Computed properties of TaNb2WRu2 (P4mm)

The starting structure is that of NbRu (Pm-3m), with 1/3 of the Ru replaced by W and 1/3 of the Nb replaced by Ta in one ordered arrangement.

How was it computed?
The geometry is from r2SCAN (VASP, 450 eV cutoff) under symmetry constraints. Values from PBEsol (VASP), the machine-learned potential SevenNet-l3i5 and LDA (GPAW) follow a separate relaxation.

Computing times, on virtual CPUs of a shared Intel Xeon server
Method | k-points | One run
r2SCAN (VASP) | 12×12×4 | not given
r2SCAN (GPAW) | 12×12×4 | 2.7 min on 8 CPUs
PBEsol (VASP) | 12×12×4 | not given
LDA (GPAW) | 12×12×4 | 3.2 min on 2 CPUs
TPSS (VASP) | 12×12×4 | not given
SevenNet-l3i5 | n/a | under 1 s on 1 CPU
One run is the wall time to compute the 6-atom cell from scratch, at fixed geometry with those k-points, plus any analysis of its bands, orbitals and charges, which differs between methods.

The density of states is a broadened average over interpolated bands, and can be 20% or more from the value at the Fermi level itself.

Where are the atoms?
The crystal is tetragonal (P4mm). Its primitive cell in JSON:
{"lattice_angstrom": [[0.0, -2.2559, 2.2559], [0.0, 2.2559, 2.2559], [-9.5245, 0.0, 0.0]], "species": ["Nb", "Nb", "Ru", "Ru", "Ta", "W"], "fractional": [[0.0, 0.0, 0.0014], [0.0, 0.0, 0.335], [0.5, 0.5, 0.1612], [0.5, 0.5, 0.8365], [0.0, 0.0, 0.6661], [0.5, 0.5, 0.4999]]}

What does the calculation predict?
Formation energy (eV/atom): r2SCAN gives −0.254, PBEsol gives −0.200, SevenNet-l3i5 gives −0.165, LDA gives −0.190
Volume per atom (Å³): r2SCAN gives 16.16, PBEsol gives 15.83, SevenNet-l3i5 gives 16.49, LDA gives 15.47
Bulk modulus (GPa): PBEsol gives 259, SevenNet-l3i5 gives 200
Density of states at E_F (states/eV per atom): r2SCAN gives 0.80, PBEsol gives 0.82, LDA gives 0.80
Shear modulus (GPa): PBEsol gives 83, SevenNet-l3i5 gives 29
Debye temperature from elasticity (K): PBEsol gives 334, SevenNet-l3i5 gives 200

It has no band gap in r2SCAN, and the states at the Fermi level are mainly Ru d and Nb d.

What is known of its stability?
At 0 K, SevenNet-l3i5 finds it unstable, with imaginary vibration in a supercell of 24 atoms (down to 45i cm⁻¹).